Relaxed structures: Fe5Co4Pd

A uniaxial stress strained Fe5Co4Pd along [110]. Positive strain is tensile. Indices refer to the conventional cell of the ordered crystal (P4/m). On the cubic axes of the simpler crystal in which Co and Pd aren't told apart, [110] is of the type <310>. The atoms and the rest of the lattice relaxed, so that the only stress is the imposed one.

Fe5Co4Pd (P4/m), -0.8% uniaxial strain along [110], spin-polarized, relaxed in PBEsol (VASP):
{"group": "P2/m", "cell": {"a": 6.341, "b": 2.819, "c": 6.395, "beta": 90.8}, "sites": [["Co", "2n", 0.2072, 0.5, 0.6102], ["Co", "2n", 0.3872, 0.5, 0.2088], ["Fe", "1g", 0.5, 0, 0.5], ["Fe", "2m", 0.0998, 0, 0.3219], ["Fe", "2m", 0.3236, 0, 0.8994], ["Pd", "1b", 0, 0.5, 0]]}

Fe5Co4Pd (P4/m), -1.6% uniaxial strain along [110], spin-polarized, relaxed in PBEsol (VASP):
{"group": "P2/m", "cell": {"a": 6.328, "b": 2.755, "c": 6.553, "beta": 92.96}, "sites": [["Co", "2n", 0.2105, 0.5, 0.6088], ["Co", "2n", 0.3792, 0.5, 0.2184], ["Fe", "1g", 0.5, 0, 0.5], ["Fe", "2m", 0.0925, 0, 0.3222], ["Fe", "2m", 0.3325, 0, 0.9044], ["Pd", "1b", 0, 0.5, 0]]}

Fe5Co4Pd (P4/m), -2.4% uniaxial strain along [110], spin-polarized, relaxed in PBEsol (VASP):
{"group": "P2/m", "cell": {"a": 6.3, "b": 2.754, "c": 6.584, "beta": 93.87}, "sites": [["Co", "2n", 0.2105, 0.5, 0.6062], ["Co", "2n", 0.3788, 0.5, 0.2181], ["Fe", "1g", 0.5, 0, 0.5], ["Fe", "2m", 0.0908, 0, 0.3211], ["Fe", "2m", 0.3321, 0, 0.9032], ["Pd", "1b", 0, 0.5, 0]]}

Fe5Co4Pd (P4/m), -2.4% uniaxial strain along [110], other dimensions held, spin-polarized, relaxed in PBEsol (VASP):
{"group": "P2/m", "cell": {"a": 6.298, "b": 2.815, "c": 6.298, "beta": 91.39}, "sites": [["Co", "2n", 0.2072, 0.5, 0.6103], ["Co", "2n", 0.3864, 0.5, 0.2094], ["Fe", "1g", 0.5, 0, 0.5], ["Fe", "2m", 0.0995, 0, 0.3219], ["Fe", "2m", 0.324, 0, 0.9], ["Pd", "1b", 0, 0.5, 0]]}
